Relaxed structures: Co5Ga3

In Co5Ga3, every Co atom was replaced by Ru or Ir. Each began in the structure of Co5Ga3, and the atoms and the lattice relaxed within its symmetry.

Co5Ga3 (Cmmm), spin-polarized, relaxed in r2SCAN (VASP):
{"group": "Cmmm", "cell": {"a": 5.687, "b": 8.075, "c": 4.033}, "sites": [["Co", "2a", 0, 0, 0], ["Co", "4e", 0.25, 0.25, 0], ["Co", "4h", 0.2455, 0, 0.5], ["Ga", "2b", 0, 0.5, 0], ["Ga", "4j", 0, 0.2466, 0.5]]}

Co5Ga3 (Cmmm), spin-polarized, relaxed in PBEsol (GPAW):
{"group": "Cmmm", "cell": {"a": 5.744, "b": 7.983, "c": 3.978}, "sites": [["Co", "2a", 0, 0, 0], ["Co", "4e", 0.25, 0.25, 0], ["Co", "4h", 0.2475, 0.5, 0.5], ["Ga", "2b", 0, 0.5, 0], ["Ga", "4j", 0, 0.2409, 0.5]]}

Ru5Ga3 (Cmmm), spin-polarized, relaxed in r2SCAN (VASP):
{"group": "Cmmm", "cell": {"a": 6.021, "b": 8.544, "c": 4.274}, "sites": [["Ga", "2b", 0, 0.5, 0], ["Ga", "4j", 0, 0.2431, 0.5], ["Ru", "2a", 0, 0, 0], ["Ru", "4e", 0.25, 0.25, 0], ["Ru", "4h", 0.2441, 0.5, 0.5]]}

Ru5Ga3 (Cmmm), spin-polarized, relaxed in PBEsol (GPAW):
{"group": "Cmmm", "cell": {"a": 6.007, "b": 8.49, "c": 4.262}, "sites": [["Ga", "2b", 0, 0.5, 0], ["Ga", "4j", 0, 0.2419, 0.5], ["Ru", "2a", 0, 0, 0], ["Ru", "4e", 0.25, 0.25, 0], ["Ru", "4h", 0.2434, 0.5, 0.5]]}

Ir5Ga3 (Cmmm), unstable to distortion according to a learned potential, relaxed in PBEsol (GPAW):
{"group": "Cmmm", "cell": {"a": 6.989, "b": 8.097, "c": 3.97}, "sites": [["Ga", "2b", 0, 0.5, 0], ["Ga", "4j", 0, 0.2252, 0.5], ["Ir", "2a", 0, 0, 0], ["Ir", "4e", 0.25, 0.25, 0], ["Ir", "4h", 0.2238, 0.5, 0.5]]}

Ir5Ga3 (Cmmm), held on the lattice of Co5Ga3, relaxed in r2SCAN (VASP):
{"group": "Cmmm", "cell": {"a": 5.687, "b": 8.075, "c": 4.033}, "sites": [["Ga", "2b", 0, 0.5, 0], ["Ga", "4j", 0, 0.2366, 0.5], ["Ir", "2a", 0, 0, 0], ["Ir", "4e", 0.25, 0.25, 0], ["Ir", "4h", 0.2309, 0.5, 0.5]]}

Ir5Ga3 (Cmmm), held on the lattice of Co5Ga3, relaxed in PBEsol (GPAW):
{"group": "Cmmm", "cell": {"a": 5.745, "b": 7.983, "c": 3.978}, "sites": [["Ga", "2b", 0, 0.5, 0], ["Ga", "4j", 0, 0.2356, 0.5], ["Ir", "2a", 0, 0, 0], ["Ir", "4e", 0.25, 0.25, 0], ["Ir", "4h", 0.2296, 0.5, 0.5]]}
